Relaxed structures: Ga2TeS

Biaxial strain was applied to Ga2TeS in the (10-10) plane. Positive strain is tensile. Indices refer to the conventional cell of the ordered crystal (R-3m). On the cubic axes of the simpler crystal in which S and Te aren't told apart, (10-10) is of the type {211}. The atoms and the rest of the lattice relaxed, so that the only stress is the imposed one.

Ga2TeS (R-3m), unstable to distortion according to a learned potential, relaxed in r2SCAN (our DFT code):
{"group": "R-3m", "cell": {"a": 3.94, "c": 19.132}, "sites": [["Ga", "6c", 0, 0, 0.2583], ["S", "3a", 0, 0, 0], ["Te", "3b", 0, 0, 0.5]]}

Ga2TeS (R-3m), unstable to distortion according to a learned potential, relaxed in LDA (SIESTA):
{"group": "R-3m", "cell": {"a": 3.907, "c": 18.895}, "sites": [["Ga", "6c", 0, 0, 0.2591], ["S", "3a", 0, 0, 0], ["Te", "3b", 0, 0, 0.5]]}

Ga2TeS (R-3m), -1% biaxial strain in the (10-10) plane, relaxed in r2SCAN (our DFT code):
{"group": "C2/m", "cell": {"a": 7.007, "b": 3.9, "c": 6.833, "beta": 112.59}, "sites": [["Ga", "4i", 0.2322, 0.5, 0.2262], ["S", "2a", 0, 0, 0], ["Te", "2d", 0, 0.5, 0.5]]}

Ga2TeS (R-3m), -1% biaxial strain in the (10-10) plane, relaxed in PBEsol (VASP):
{"group": "C2/m", "cell": {"a": 6.831, "b": 3.865, "c": 6.652, "beta": 109.95}, "sites": [["Ga", "4i", 0.2395, 0.5, 0.2224], ["S", "2a", 0, 0, 0], ["Te", "2d", 0, 0.5, 0.5]]}

Ga2TeS (R-3m), -1% biaxial strain in the (10-10) plane, relaxed in LDA (SIESTA):
{"group": "C2/m", "cell": {"a": 6.836, "b": 3.868, "c": 6.634, "beta": 110.06}, "sites": [["Ga", "4i", 0.2396, 0.5, 0.2224], ["S", "2a", 0, 0, 0], ["Te", "2d", 0, 0.5, 0.5]]}

Ga2TeS (R-3m), -0.5% biaxial strain in the (10-10) plane, relaxed in r2SCAN (our DFT code):
{"group": "C2/m", "cell": {"a": 6.859, "b": 3.92, "c": 6.75, "beta": 109.92}, "sites": [["Ga", "4i", 0.2405, 0.5, 0.2249], ["S", "2a", 0, 0, 0], ["Te", "2d", 0, 0.5, 0.5]]}

Ga2TeS (R-3m), -0.5% biaxial strain in the (10-10) plane, relaxed in PBEsol (VASP):
{"group": "C2/m", "cell": {"a": 6.795, "b": 3.885, "c": 6.678, "beta": 109.75}, "sites": [["Ga", "4i", 0.2403, 0.5, 0.2226], ["S", "2a", 0, 0, 0], ["Te", "2d", 0, 0.5, 0.5]]}

Ga2TeS (R-3m), -0.5% biaxial strain in the (10-10) plane, relaxed in LDA (SIESTA):
{"group": "C2/m", "cell": {"a": 6.8, "b": 3.887, "c": 6.664, "beta": 109.87}, "sites": [["Ga", "4i", 0.2403, 0.5, 0.2226], ["S", "2a", 0, 0, 0], ["Te", "2d", 0, 0.5, 0.5]]}

Ga2TeS (R-3m), +0.5% biaxial strain in the (10-10) plane, relaxed in r2SCAN (our DFT code):
{"group": "C2/m", "cell": {"a": 6.793, "b": 3.96, "c": 6.794, "beta": 109.38}, "sites": [["Ga", "4i", 0.2428, 0.5, 0.2252], ["S", "2a", 0, 0, 0], ["Te", "2d", 0, 0.5, 0.5]]}

Ga2TeS (R-3m), +0.5% biaxial strain in the (10-10) plane, relaxed in PBEsol (VASP):
{"group": "C2/m", "cell": {"a": 6.733, "b": 3.924, "c": 6.735, "beta": 109.52}, "sites": [["Ga", "4i", 0.2417, 0.5, 0.223], ["S", "2a", 0, 0, 0], ["Te", "2d", 0, 0.5, 0.5]]}

Ga2TeS (R-3m), +0.5% biaxial strain in the (10-10) plane, relaxed in LDA (SIESTA):
{"group": "C2/m", "cell": {"a": 6.735, "b": 3.926, "c": 6.718, "beta": 109.57}, "sites": [["Ga", "4i", 0.2415, 0.5, 0.223], ["S", "2a", 0, 0, 0], ["Te", "2d", 0, 0.5, 0.5]]}

Ga2TeS (R-3m), +1% biaxial strain in the (10-10) plane, relaxed in r2SCAN (our DFT code):
{"group": "C2/m", "cell": {"a": 6.761, "b": 3.979, "c": 6.815, "beta": 109.06}, "sites": [["Ga", "4i", 0.2439, 0.5, 0.2254], ["S", "2a", 0, 0, 0], ["Te", "2d", 0, 0.5, 0.5]]}

Ga2TeS (R-3m), +1% biaxial strain in the (10-10) plane, relaxed in PBEsol (VASP):
{"group": "C2/m", "cell": {"a": 6.702, "b": 3.944, "c": 6.762, "beta": 109.37}, "sites": [["Ga", "4i", 0.2423, 0.5, 0.2232], ["S", "2a", 0, 0, 0], ["Te", "2d", 0, 0.5, 0.5]]}

Ga2TeS (R-3m), +1% biaxial strain in the (10-10) plane, relaxed in LDA (SIESTA):
{"group": "C2/m", "cell": {"a": 6.704, "b": 3.946, "c": 6.746, "beta": 109.44}, "sites": [["Ga", "4i", 0.2421, 0.5, 0.2232], ["S", "2a", 0, 0, 0], ["Te", "2d", 0, 0.5, 0.5]]}

Ga2TeS (R-3m), +1% biaxial strain in the (10-10) plane, other dimensions held, relaxed in r2SCAN (our DFT code):
{"group": "C2/m", "cell": {"a": 6.824, "b": 3.979, "c": 6.831, "beta": 109.45}, "sites": [["Ga", "4i", 0.2428, 0.5, 0.2254], ["S", "2a", 0, 0, 0], ["Te", "2d", 0, 0.5, 0.5]]}

Ga2TeS (R-3m), +1% biaxial strain in the (10-10) plane, other dimensions held, relaxed in PBEsol (VASP):
{"group": "C2/m", "cell": {"a": 6.763, "b": 3.944, "c": 6.766, "beta": 109.46}, "sites": [["Ga", "4i", 0.2419, 0.5, 0.2232], ["S", "2a", 0, 0, 0], ["Te", "2d", 0, 0.5, 0.5]]}

Ga2TeS (R-3m), +1% biaxial strain in the (10-10) plane, other dimensions held, relaxed in LDA (SIESTA):
{"group": "C2/m", "cell": {"a": 6.767, "b": 3.946, "c": 6.749, "beta": 109.52}, "sites": [["Ga", "4i", 0.2417, 0.5, 0.2232], ["S", "2a", 0, 0, 0], ["Te", "2d", 0, 0.5, 0.5]]}
